Crystal record: Cd2Ge2BiAs3 (C2)

Cd2Ge2BiAs3 was built from Cd2Sn2PAs3 (C2) by replacing P by Bi, then replacing Sn by Ge.

r2SCAN: meta-GGA DFT, gave the structure
PBEsol: plane-wave DFT, relaxed for itself
PET-MAD-S 1.6: machine-learned potential, relaxed for itself

Computing times, on virtual CPUs of a shared AMD EPYC server
Method | k-points | One run
r2SCAN | 7×7×7 | 3.8 min on 2 CPUs
PBEsol | 7×7×7 | 4 min on 1 CPU
r2SCAN+rVV10 | 7×7×7 | 89 s on 2 CPUs
HSE06 | 7×7×7 | 2.1 min on 12 CPUs
PET-MAD-S 1.6 | n/a | under 1 s on 1 CPU
One run is the wall time to compute the 8-atom cell from scratch, at fixed geometry with those k-points, plus any analysis of its bands, orbitals and charges, which differs between methods.

The crystal is monoclinic (C2). Its primitive cell in POSCAR format:
Cd2Ge2BiAs3
1.0
6.645 -3.0357 -0.1708
6.645 3.0357 -0.1708
-2.8646 0 5.5034
Bi As Cd Ge
1 3 2 2
Direct
0.7491 0.2509 0.5
0.2795 0.7205 0
0.4931 0.0019 0.7141
0.9981 0.5069 0.2859
0.1632 0.1128 0.9165
0.8872 0.8368 0.0835
0.6215 0.6348 0.3681
0.3652 0.3785 0.6319

At 0 K, r2SCAN finds no imaginary vibration at the zone centre.

Property | Method and value
Formation energy (eV/atom) | r2SCAN gives −0.061, PBEsol gives 0.024, PET-MAD-S 1.6 gives −0.054
Volume per atom (Å³) | r2SCAN gives 27.38, PBEsol gives 26.98, PET-MAD-S 1.6 gives 27.29
Bulk modulus (GPa) | PET-MAD-S 1.6 gives 54
Highest TO phonon at Γ (cm⁻¹) | r2SCAN gives 251, PBEsol gives 250, PET-MAD-S 1.6 gives 250

It has no band gap in r2SCAN.